Relaxed structures: Sb4SeTe5

Sheets with different numbers of (001) layers were taken from layered Sb4SeTe5, stacked as in the bulk. Indices refer to the conventional cell of the ordered crystal (P1). On the hexagonal axes of the simpler crystal in which Se and Te aren't told apart, (001) is of the type {0001}. Each sheet stands free in vacuum, and its atoms and in-plane lattice relaxed.

Sb4SeTe5 (Cm), relaxed in PBE+D3(BJ) (VASP):
{"group": "Cm", "cell": {"a": 19.89, "b": 4.23, "c": 7.327, "beta": 97.05}, "sites": [["Sb", "2a", 0.0971, 0, 0.6998], ["Sb", "2a", 0.1015, 0.5, 0.2003], ["Sb", "2a", 0.3974, 0.5, 0.307], ["Sb", "2a", 0.3994, 0, 0.7936], ["Se", "2a", 0.3228, 0.5, 0.6069], ["Te", "2a", 0.1866, 0.5, 0.8901], ["Te", "2a", 0.1878, 0, 0.401], ["Te", "2a", 0.3116, 0, 0.1037], ["Te", "2a", 0.4967, 0.5, 0.0003], ["Te", "2a", 0.499, 0, 0.4972]]}

A sheet of Sb4SeTe5 (Cm), 1 layer, relaxed in PBE+D3(BJ) (VASP):
10
Lattice="7.2738 0 0 0 4.1951 0 0 0 20.4718" pbc="T T F"
Te 4.851 0 6.496
Te 1.215 2.098 6.492
Sb 6.073 2.097 8.231
Sb 2.424 0 8.251
Te 3.643 2.098 10.224
Te 7.271 0 10.26
Sb 1.243 2.097 12.226
Sb 4.799 0 12.268
Se 2.428 0 13.714
Te 6.058 2.098 13.975

A sheet of Sb4SeTe5 (Cm), 2 layers, relaxed in PBE+D3(BJ) (VASP):
20
Lattice="7.2963 0.0006 0 0.0003 4.2117 0 0 0 30.9812" pbc="T T F"
Te 4.861 0.003 6.8
Te 1.205 2.109 6.789
Sb 2.416 0.003 8.534
Sb 6.077 2.109 8.528
Te 3.643 2.108 10.497
Te 7.289 0.003 10.56
Sb 4.796 0.002 12.523
Sb 1.245 2.108 12.507
Se 2.43 0.002 14.013
Te 6.066 2.108 14.234
Te 3.593 2.104 16.711
Te 0.033 4.21 16.74
Sb 4.858 4.21 18.421
Sb 1.202 2.104 18.532
Te 6.047 2.104 20.476
Te 2.443 4.21 20.459
Sb 0.021 4.209 22.429
Sb 3.588 2.103 22.506
Se 1.199 2.103 23.917
Te 4.856 4.209 24.192
